Crystal record: KAgCaSeS (P-1)

KAgCaSeS was derived from KAgCdSe2 (P2/c) by replacing 50% of the Se by S in an ordered pattern, then replacing Cd by Ca.

The geometry is from r2SCAN (our DFT code, 500 eV cutoff) under symmetry constraints. Single-point runs followed with the hybrid HSE06 (VASP). Values from PBEsol (our DFT code) follow a separate relaxation.

Computing times, on virtual CPUs of a shared AMD EPYC server
Method | k-points | One run
r2SCAN (our DFT code) | 4×5×4 | 2.2 min on 1 CPU
PBEsol (our DFT code) | 4×5×4 | 90 s on 1 CPU
r2SCAN+D3(BJ) (our DFT code) | 4×5×4 | 69 s on 1 CPU
DD-r2SCANH (VASP) | 2×3×2 | not given
HSE06 (VASP) | 2×3×2 | not given
One run is the wall time to compute the 10-atom cell from scratch, at fixed geometry with those k-points, plus any analysis of its bands, orbitals and charges, which differs between methods. One run of DD-r2SCANH (VASP) leaves out the run for its permittivity.

The formation energy's elemental references include the S8 molecule.

The crystal is triclinic (P-1). Its primitive cell in extended XYZ format, in Å:
10
Lattice="7.4157 0.0702 0.1047 0.0599 5.5127 -0.0027 -1.7818 -0.0197 7.3893" pbc="T T T"
K 6.983 1.805 1.852
K -1.289 3.758 5.639
S 0.291 1.15 7.131
S 5.402 4.413 0.361
Se 4.622 1.136 4.151
Se 1.072 4.427 3.341
Ag 3.738 2.791 0.051
Ag 2.847 2.782 3.746
Ca 3.352 5.462 1.879
Ca 2.342 0.102 5.612

Property | r2SCAN | HSE06 | PBEsol
Band gap (eV) | 2.78 | 3.37 | 2.36
Formation energy (eV/atom) | −1.319 | n/a | −1.128
Volume per atom (Å³) | 30.31 | n/a | 29.32
Mean static permittivity | 8.7 | n/a | 9.5

In r2SCAN the gap is indirect; the valence edge is mainly Se p and S p. The hybrid DD-r2SCANH in the program VASP disagrees on the band gap, giving 4.29 eV. The hybrid HSE06 in our DFT code has no result, as it relaxes the crystal to another structure.

At 0 K, r2SCAN finds no imaginary vibration at the zone centre, though the machine-learned potential PET-MAD-S 1.6 finds a vibration that is very soft or unstable.